Computed properties of CoRuAgIr (Pmm2)

This crystal was modelled from CoNiAgCu (Pmm2; itself made from NiCu by substitution) by replacing Cu by Ir, then replacing Ni by Ru.

We optimised the atoms and lattice with plane-wave r2SCAN in our DFT code, keeping the symmetry. We then ran PBEsol+SOC (VASP) on the result. For comparison we relaxed it with PBEsol (our DFT code).

Computing times, on virtual CPUs of a shared AMD EPYC server
Method | k-points | One run
r2SCAN (our DFT code) | 13×8×7 | 2.1 min on 1 CPU
PBEsol (our DFT code) | 13×8×7 | 73 s on 1 CPU
PBEsol+SOC (VASP) | 13×8×7 | not given
SCAN (VASP) | 13×8×7 | not given
TM (VASP) | 13×8×7 | not given
PBEsol+DMFT (w2dynamics) | 18×10×10 | not given
One run is the wall time to compute the 4-atom cell from scratch, at fixed geometry with those k-points, plus any analysis of its bands, orbitals and charges, which differs between methods. DMFT's k-points and times are for primitive cells, which can have fewer atoms, and one run covers its bands and all the iterations of its loop.

A machine-learned potential finds that this structure, once disturbed, distorts and gains at least 9 meV per atom. r2SCAN tends to overstate a metal's moments. Bulk CoRuAgIr was computed with parallel spins. At its relaxed geometry under PBEsol, the lower of two antiparallel starts ends within 15 meV per magnetic atom, so the true order is left open. That test may not hold for r2SCAN, which finds much larger moments.

The crystal is orthorhombic (Pmm2). Its primitive cell in POSCAR format:
CoRuAgIr
1.0
0 2.7635 0
4.4081 0 0
0 0 -4.7154
Co Ru Ir Ag
1 1 1 1
Direct
0 0 0.8417
0.5 0 0.3104
0.5 0.5 0.0043
0 0.5 0.5103

Property | r2SCAN | PBEsol | PBEsol+SOC
Formation energy (eV/atom) | 0.446 | 0.461 | n/a
Spin moment per atom (μB) | 1.11 | 0.42 | 0.51
Volume per atom (Å³) | 14.36 | 13.78 | n/a
Bulk modulus (GPa) | n/a | 223 | n/a

It has no band gap in r2SCAN, and the states at the Fermi level are mainly Ru d, Ir d and Co d. Local-orbital PBEsol in the program CP2K has no result, as it didn't converge within the allowed steps. SCAN+rVV10 in the program VASP has no result, as its relaxation didn't settle in 14 steps. Dynamical mean-field theory (PBEsol+DMFT in w2dynamics; U = 7.3 eV and J = 0.88 eV on Co d; U = 4.7 eV and J = 0.62 eV on Ru d) describes the paramagnet at 600 K. Such results depend on U and J. The paramagnet is a metal whose quasiparticles are damped, so its mass enhancement is rough. It has a mass enhancement of 2.1 and unscreened d moments of up to 1.1 μB.

At 0 K, r2SCAN finds no imaginary vibration at the zone centre, though the machine-learned potential PET-OMat-S finds it unstable, with imaginary vibration in a supercell of 64 atoms (down to 74i cm⁻¹). In r2SCAN it is unstable against its elements.